Relaxed structures: NbWSi4

Biaxial strain was applied to NbWSi4 in the (001) plane. Positive strain is tensile. Indices refer to the conventional cell of the ordered crystal (C2/m). On the tetragonal axes of the simpler crystal in which Nb and W aren't told apart, (001) is of the type {101}. The atoms and the rest of the lattice relaxed, so that the only stress is the imposed one.

NbWSi4 (C2/m), relaxed in r2SCAN (VASP):
{"group": "C2/m", "cell": {"a": 8.611, "b": 3.24, "c": 6.492, "beta": 112.03}, "sites": [["Nb", "2c", 0, 0, 0.5], ["Si", "4i", 0.166, 0.5, 0.3283], ["Si", "4i", 0.1664, 0.5, 0.8366], ["W", "2a", 0, 0, 0]]}

NbWSi4 (C2/m), -1% biaxial strain in the (001) plane, relaxed in r2SCAN (VASP):
{"group": "C2/m", "cell": {"a": 8.525, "b": 3.208, "c": 6.526, "beta": 111.84}, "sites": [["Nb", "2c", 0, 0, 0.5], ["Si", "4i", 0.1659, 0.5, 0.3276], ["Si", "4i", 0.1666, 0.5, 0.8366], ["W", "2a", 0, 0, 0]]}

NbWSi4 (C2/m), -1% biaxial strain in the (001) plane, relaxed in PBEsol (VASP):
{"group": "C2/m", "cell": {"a": 8.528, "b": 3.195, "c": 6.501, "beta": 111.76}, "sites": [["Nb", "2c", 0, 0, 0.5], ["Si", "4i", 0.1663, 0.5, 0.3286], ["Si", "4i", 0.1667, 0.5, 0.8361], ["W", "2a", 0, 0, 0]]}

NbWSi4 (C2/m), -2% biaxial strain in the (001) plane, relaxed in r2SCAN (VASP):
{"group": "C2/m", "cell": {"a": 8.439, "b": 3.176, "c": 6.564, "beta": 111.65}, "sites": [["Nb", "2c", 0, 0, 0.5], ["Si", "4i", 0.1657, 0.5, 0.3268], ["Si", "4i", 0.1668, 0.5, 0.8366], ["W", "2a", 0, 0, 0]]}

NbWSi4 (C2/m), -2% biaxial strain in the (001) plane, relaxed in PBEsol (VASP):
{"group": "C2/m", "cell": {"a": 8.441, "b": 3.163, "c": 6.542, "beta": 111.58}, "sites": [["Nb", "2c", 0, 0, 0.5], ["Si", "4i", 0.1661, 0.5, 0.3278], ["Si", "4i", 0.1668, 0.5, 0.8361], ["W", "2a", 0, 0, 0]]}

NbWSi4 (C2/m), -3% biaxial strain in the (001) plane, relaxed in r2SCAN (VASP):
{"group": "C2/m", "cell": {"a": 8.353, "b": 3.143, "c": 6.606, "beta": 111.44}, "sites": [["Nb", "2c", 0, 0, 0.5], ["Si", "4i", 0.1654, 0.5, 0.3258], ["Si", "4i", 0.1669, 0.5, 0.8364], ["W", "2a", 0, 0, 0]]}

NbWSi4 (C2/m), -3% biaxial strain in the (001) plane, relaxed in PBEsol (VASP):
{"group": "C2/m", "cell": {"a": 8.355, "b": 3.131, "c": 6.586, "beta": 111.38}, "sites": [["Nb", "2c", 0, 0, 0.5], ["Si", "4i", 0.1658, 0.5, 0.3268], ["Si", "4i", 0.1669, 0.5, 0.8359], ["W", "2a", 0, 0, 0]]}

NbWSi4 (C2/m), -3% biaxial strain in the (001) plane, other dimensions held, relaxed in r2SCAN (VASP):
{"group": "C2/m", "cell": {"a": 8.353, "b": 3.143, "c": 6.465, "beta": 111.44}, "sites": [["Nb", "2c", 0, 0, 0.5], ["Si", "4i", 0.1665, 0.5, 0.3277], ["Si", "4i", 0.1674, 0.5, 0.8364], ["W", "2a", 0, 0, 0]]}

NbWSi4 (C2/m), -3% biaxial strain in the (001) plane, other dimensions held, relaxed in PBEsol (VASP):
{"group": "C2/m", "cell": {"a": 8.355, "b": 3.131, "c": 6.438, "beta": 111.35}, "sites": [["Nb", "2c", 0, 0, 0.5], ["Si", "4i", 0.1668, 0.5, 0.3286], ["Si", "4i", 0.1674, 0.5, 0.8359], ["W", "2a", 0, 0, 0]]}
